Relaxed structures: SnWO5

In SnWO5, every Sn atom was replaced by Si, Ti or Mo. Each began in the structure of SnWO5, and the atoms and the lattice relaxed within its symmetry.

SiWO5 (I4mm), unstable to distortion according to a learned potential, relaxed in PBE:
{"group": "I4mm", "cell": {"a": 4.943, "c": 8.603}, "sites": [["O", "2a", 0, 0, 0.9929], ["O", "8c", 0.2404, 0.2404, 0.7523], ["Si", "2a", 0, 0, 0.7951], ["W", "2a", 0, 0, 0.2026]]}

MoWO5 (I4mm), held on the lattice of SnWO5, relaxed in PBE:
{"group": "I4mm", "cell": {"a": 5.331, "c": 9.37}, "sites": [["Mo", "2a", 0, 0, 0.7961], ["O", "2a", 0, 0, 0.0009], ["O", "8c", 0.2476, 0.2476, 0.2506], ["W", "2a", 0, 0, 0.2005]]}
